Relaxed structures: MgZn3O4

One point defect at a time was put into MgZn3O4: O vacancy (site 7 of 8); Zn vacancy (site 4 of 6); Zn vacancy (site 6 of 6). The perfect cell has 48 atoms. Its lattice was held, and the atoms relaxed.

MgZn3O4 (P3m1), relaxed in r2SCAN+rVV10 (VASP):
{"group": "P3m1", "cell": {"a": 3.242, "c": 20.687}, "sites": [["Mg", "1a", 0, 0, 0.3757], ["Mg", "1c", "2/3", "1/3", 0.2517], ["O", "1a", 0, 0, 0.0303], ["O", "1a", 0, 0, 0.2806], ["O", "1a", 0, 0, 0.5283], ["O", "1a", 0, 0, 0.7796], ["O", "1c", "2/3", "1/3", 0.1565], ["O", "1c", "2/3", "1/3", 0.4028], ["O", "1c", "2/3", "1/3", 0.6539], ["O", "1c", "2/3", "1/3", 0.905], ["Zn", "1a", 0, 0, 0.1261], ["Zn", "1a", 0, 0, 0.6242], ["Zn", "1a", 0, 0, 0.8755], ["Zn", "1c", "2/3", "1/3", 0.0009], ["Zn", "1c", "2/3", "1/3", 0.4985], ["Zn", "1c", "2/3", "1/3", 0.7499]]}

A neutral O vacancy (site 7 of 8) in MgZn3O4 (P3m1), 48-atom cell, relaxed in PBEsol (VASP):
{"group": "P31m", "cell": {"a": 5.629, "c": 20.748}, "sites": [["Mg", "1a", 0, 0, 0.6249], ["Mg", "2b", "1/3", "2/3", 0.6262], ["Mg", "3c", 0, 0.6701, 0.7518], ["O", "1a", 0, 0, 0.2196], ["O", "1a", 0, 0, 0.4709], ["O", "1a", 0, 0, 0.7203], ["O", "2b", "1/3", "2/3", 0.2163], ["O", "2b", "1/3", "2/3", 0.4709], ["O", "2b", "1/3", "2/3", 0.7225], ["O", "2b", "1/3", "2/3", 0.9718], ["O", "3c", 0, 0.6658, 0.5975], ["O", "3c", 0, 0.6661, 0.3442], ["O", "3c", 0, 0.6716, 0.0909], ["O", "3c", 0, 0.676, 0.8481], ["Zn", "1a", 0, 0, 0.1245], ["Zn", "1a", 0, 0, 0.3744], ["Zn", "1a", 0, 0, 0.8897], ["Zn", "2b", "1/3", "2/3", 0.1195], ["Zn", "2b", "1/3", "2/3", 0.3749], ["Zn", "2b", "1/3", "2/3", 0.8759], ["Zn", "3c", 0, 0.664, 0.248], ["Zn", "3c", 0, 0.6665, 0.5017], ["Zn", "3c", 0, 0.6969, 0.9951]]}

A neutral Zn vacancy (site 6 of 6) in MgZn3O4 (P3m1), 48-atom cell, spin-polarized, relaxed in PBEsol (VASP):
{"group": "P31m", "cell": {"a": 5.629, "c": 20.748}, "sites": [["Mg", "1a", 0, 0, 0.6245], ["Mg", "2b", "1/3", "2/3", 0.6229], ["Mg", "3c", 0, 0.6651, 0.7484], ["O", "1a", 0, 0, 0.2194], ["O", "1a", 0, 0, 0.4699], ["O", "1a", 0, 0, 0.7198], ["O", "1a", 0, 0, 0.9813], ["O", "2b", "1/3", "2/3", 0.2212], ["O", "2b", "1/3", "2/3", 0.4702], ["O", "2b", "1/3", "2/3", 0.7172], ["O", "2b", "1/3", "2/3", 0.9723], ["O", "3c", 0, 0.6135, 0.8423], ["O", "3c", 0, 0.663, 0.0967], ["O", "3c", 0, 0.6668, 0.3452], ["O", "3c", 0, 0.6679, 0.5951], ["Zn", "1a", 0, 0, 0.1226], ["Zn", "1a", 0, 0, 0.375], ["Zn", "2b", "1/3", "2/3", 0.1255], ["Zn", "2b", "1/3", "2/3", 0.375], ["Zn", "2b", "1/3", "2/3", 0.877], ["Zn", "3c", 0, 0.6672, 0.5006], ["Zn", "3c", 0, 0.6682, 0.2497], ["Zn", "3c", 0, 0.6697, 0.9996]]}

A neutral Zn vacancy (site 6 of 6) in MgZn3O4 (P3m1), 48-atom cell, spin-polarized, relaxed in r2SCAN+rVV10 (VASP):
{"group": "P31m", "cell": {"a": 5.615, "c": 20.687}, "sites": [["Mg", "1a", 0, 0, 0.6248], ["Mg", "2b", "1/3", "2/3", 0.6237], ["Mg", "3c", 0, 0.6656, 0.7485], ["O", "1a", 0, 0, 0.2195], ["O", "1a", 0, 0, 0.4702], ["O", "1a", 0, 0, 0.7201], ["O", "1a", 0, 0, 0.9787], ["O", "2b", "1/3", "2/3", 0.2207], ["O", "2b", "1/3", "2/3", 0.4704], ["O", "2b", "1/3", "2/3", 0.7179], ["O", "2b", "1/3", "2/3", 0.9723], ["O", "3c", 0, 0.616, 0.8425], ["O", "3c", 0, 0.664, 0.0962], ["O", "3c", 0, 0.6668, 0.3451], ["O", "3c", 0, 0.6676, 0.5958], ["Zn", "1a", 0, 0, 0.123], ["Zn", "1a", 0, 0, 0.3749], ["Zn", "2b", "1/3", "2/3", 0.1248], ["Zn", "2b", "1/3", "2/3", 0.3749], ["Zn", "2b", "1/3", "2/3", 0.8773], ["Zn", "3c", 0, 0.6672, 0.5008], ["Zn", "3c", 0, 0.6679, 0.2494], ["Zn", "3c", 0, 0.671, 0.9991]]}
